Magnetic moments of Hf10MnSn7 (P-31m)

The starting structure is that of Hf10CuSn7 (P-31m), with Cu replaced by Mn.

Method
VASP relaxed the atoms and the lattice in PBE, with PBE PAW potentials (Mn_pv, Sn_d, Hf_pv), a 520 eV cutoff, Gaussian smearing of 0.1 eV and 4×4×5 k-points along the computed cell's own vectors. The spins are collinear and spin–orbit coupling is left out, so no moment has an orbital part. An atom's moment is the part within a sphere round it, so the atoms' moments needn't add up to the cell's.

Computing times, on virtual CPUs of a shared Intel Xeon server
Method | k-points | Work | Runs | Total CPU time
PBE (VASP) | 4×4×5 | 1 cell of 18 atoms, relaxed | 3 | 2.4 h
A total includes any relaxation, mostly from another method's geometry, and further runs for band edges, spin states, other properties or references, whose cells and meshes can differ.

The PBE formation energy is against the pure elements, each relaxed by the same method, and has no fitted corrections. In a test on known compounds, such values lay typically 0.05 eV per atom from measured enthalpies, and over 0.18 in one case of ten. It doesn't show whether the crystal is stable against other compounds.

Structure
The crystal is trigonal (P-31m). Its 18-atom cell in JSON:
{"lattice_angstrom": [[8.6674, 0.0, 0.0], [-4.3337, 7.5062, 0.0], [0.0, 0.0, 5.8771]], "species": ["Mn", "Sn", "Sn", "Sn", "Sn", "Sn", "Sn", "Sn", "Hf", "Hf", "Hf", "Hf", "Hf", "Hf", "Hf", "Hf", "Hf", "Hf"], "fractional": [[0.0, 0.0, 0.5], [0.0, 0.3914, 0.2387], [0.6086, 0.6086, 0.2387], [0.3914, 0.0, 0.2387], [0.0, 0.6086, 0.7613], [0.3914, 0.3914, 0.7613], [0.6086, 0.0, 0.7613], [0.0, 0.0, 0.0], [0.3333, 0.6667, 0.5], [0.6667, 0.3333, 0.5], [0.6667, 0.3333, 0.0], [0.3333, 0.6667, 0.0], [0.0, 0.7352, 0.2801], [0.2648, 0.2648, 0.2801], [0.7352, 0.0, 0.2801], [0.0, 0.2648, 0.7199], [0.7352, 0.7352, 0.7199], [0.2648, 0.0, 0.7199]]}

Spin moments in μB, in the same order of atoms:
PBE: 0.00 0.00 0.00 0.00 0.00 0.00 0.00 0.00 0.00 0.00 0.00 0.00 0.00 0.00 0.00 0.00 0.00 0.00

Results
Net spin moment of the 18-atom cell: PBE gives 0.00 μB
Formation energy: PBE gives −0.346 eV/atom
Volume: PBE gives 21.24 Å³ per atom

In PBE the state given has no atom with a moment of 0.1 μB or more, and no gap or one of under 0.1 eV. Its spins started with sizes of 4 μB on Mn. The crystal was relaxed from a start with parallel spins. No antiparallel start was tried, and one might keep its moments. The relaxation kept the symmetry of the atoms and their starting spins. Any distortions of under 0.02 Å were then averaged out.